Relaxed structures: ScNi2In

In ScNi2In, a fraction x of the In atoms was replaced by Zn. Every composition used one cell of 12 atoms with 3 of these sites, and the atoms and the lattice relaxed.

ScNi2In (Immm), relaxed in r2SCAN:
{"group": "Immm", "cell": {"a": 4.397, "b": 4.398, "c": 6.224}, "sites": [["In", "2c", 0, 0, 0.5], ["Ni", "4j", 0, 0.5, 0.2499], ["Sc", "2a", 0, 0, 0]]}

ScNi2In (Immm), relaxed in PBEsol:
{"group": "Immm", "cell": {"a": 4.371, "b": 4.372, "c": 6.186}, "sites": [["In", "2c", 0, 0, 0.5], ["Ni", "4j", 0, 0.5, 0.2499], ["Sc", "2a", 0, 0, 0]]}

ScNi2In (started in Immm), relaxed in r2SCAN+rVV10:
{"group": "I4/mmm", "cell": {"a": 4.381, "c": 6.2}, "sites": [["In", "2b", 0, 0, 0.5], ["Ni", "4d", 0, 0.5, 0.25], ["Sc", "2a", 0, 0, 0]]}

ScNi2In (started in Immm), relaxed in HSE06:
{"group": "I4/mmm", "cell": {"a": 4.406, "c": 6.241}, "sites": [["In", "2b", 0, 0, 0.5], ["Ni", "4d", 0, 0.5, 0.25], ["Sc", "2a", 0, 0, 0]]}

ScNi2In (Immm), relaxed in HISS:
{"group": "Immm", "cell": {"a": 4.391, "b": 4.393, "c": 6.22}, "sites": [["In", "2c", 0, 0, 0.5], ["Ni", "4j", 0, 0.5, 0.2498], ["Sc", "2a", 0, 0, 0]]}

Sc3Ni6ZnIn2 (Immm), relaxed in PBEsol:
{"group": "Immm", "cell": {"a": 4.324, "b": 6.095, "c": 12.981}, "sites": [["In", "4i", 0, 0, 0.3346], ["Ni", "4h", 0, 0.2674, 0.5], ["Ni", "8l", 0, 0.2388, 0.1599], ["Sc", "2d", 0, 0.5, 0], ["Sc", "4j", 0, 0.5, 0.3319], ["Zn", "2a", 0, 0, 0]]}

Sc3Ni6ZnIn2 (Immm), relaxed in r2SCAN+rVV10:
{"group": "Immm", "cell": {"a": 4.332, "b": 6.109, "c": 13.008}, "sites": [["In", "4i", 0, 0, 0.3344], ["Ni", "4h", 0, 0.2665, 0.5], ["Ni", "8l", 0, 0.2392, 0.16], ["Sc", "2d", 0, 0.5, 0], ["Sc", "4j", 0, 0.5, 0.3323], ["Zn", "2a", 0, 0, 0]]}

Sc3Ni6ZnIn2 (Immm), relaxed in HSE06:
{"group": "Immm", "cell": {"a": 4.366, "b": 6.145, "c": 13.112}, "sites": [["In", "4i", 0, 0, 0.3339], ["Ni", "4h", 0, 0.2629, 0.5], ["Ni", "8l", 0, 0.24, 0.1604], ["Sc", "2d", 0, 0.5, 0], ["Sc", "4j", 0, 0.5, 0.333], ["Zn", "2a", 0, 0, 0]]}

Sc3Ni6ZnIn2 (Immm), relaxed in HISS:
{"group": "Immm", "cell": {"a": 4.351, "b": 6.128, "c": 13.068}, "sites": [["In", "4i", 0, 0, 0.3336], ["Ni", "4h", 0, 0.261, 0.5], ["Ni", "8l", 0, 0.2407, 0.1607], ["Sc", "2d", 0, 0.5, 0], ["Sc", "4j", 0, 0.5, 0.3336], ["Zn", "2a", 0, 0, 0]]}

Sc3Ni6Zn2In (Immm), relaxed in PBEsol:
{"group": "Immm", "cell": {"a": 4.265, "b": 6.034, "c": 12.791}, "sites": [["In", "2d", 0, 0.5, 0], ["Ni", "4h", 0, 0.267, 0.5], ["Ni", "8l", 0, 0.2427, 0.1712], ["Sc", "2a", 0, 0, 0], ["Sc", "4i", 0, 0, 0.3335], ["Zn", "4j", 0, 0.5, 0.3319]]}

Sc3Ni6Zn2In (Immm), relaxed in HSE06:
{"group": "Immm", "cell": {"a": 4.307, "b": 6.098, "c": 12.927}, "sites": [["In", "2d", 0, 0.5, 0], ["Ni", "4h", 0, 0.2642, 0.5], ["Ni", "8l", 0, 0.244, 0.1703], ["Sc", "2a", 0, 0, 0], ["Sc", "4i", 0, 0, 0.3326], ["Zn", "4j", 0, 0.5, 0.3323]]}

Sc3Ni6Zn2In (Immm), relaxed in HISS:
{"group": "Immm", "cell": {"a": 4.292, "b": 6.08, "c": 12.89}, "sites": [["In", "2d", 0, 0.5, 0], ["Ni", "4h", 0, 0.2629, 0.5], ["Ni", "8l", 0, 0.2444, 0.17], ["Sc", "2a", 0, 0, 0], ["Sc", "4i", 0, 0, 0.3323], ["Zn", "4j", 0, 0.5, 0.3324]]}

ScNi2Zn (Immm), relaxed in r2SCAN:
{"group": "Immm", "cell": {"a": 4.225, "b": 4.226, "c": 5.986}, "sites": [["Ni", "4j", 0, 0.5, 0.2499], ["Sc", "2a", 0, 0, 0], ["Zn", "2c", 0, 0, 0.5]]}

ScNi2Zn (Immm), relaxed in PBEsol:
{"group": "Immm", "cell": {"a": 4.202, "b": 4.203, "c": 5.956}, "sites": [["Ni", "4j", 0, 0.5, 0.2499], ["Sc", "2a", 0, 0, 0], ["Zn", "2c", 0, 0, 0.5]]}

ScNi2Zn (started in Immm), relaxed in r2SCAN+rVV10:
{"group": "I4/mmm", "cell": {"a": 4.21, "c": 5.963}, "sites": [["Ni", "4d", 0, 0.5, 0.25], ["Sc", "2a", 0, 0, 0], ["Zn", "2b", 0, 0, 0.5]]}

ScNi2Zn (Immm), relaxed in HSE06:
{"group": "Immm", "cell": {"a": 4.249, "b": 4.253, "c": 6.023}, "sites": [["Ni", "4j", 0, 0.5, 0.2499], ["Sc", "2a", 0, 0, 0], ["Zn", "2c", 0, 0, 0.5]]}

ScNi2Zn (Immm), relaxed in HISS:
{"group": "Immm", "cell": {"a": 4.242, "b": 4.244, "c": 5.992}, "sites": [["Ni", "4j", 0, 0.5, 0.25], ["Sc", "2a", 0, 0, 0], ["Zn", "2c", 0, 0, 0.5]]}
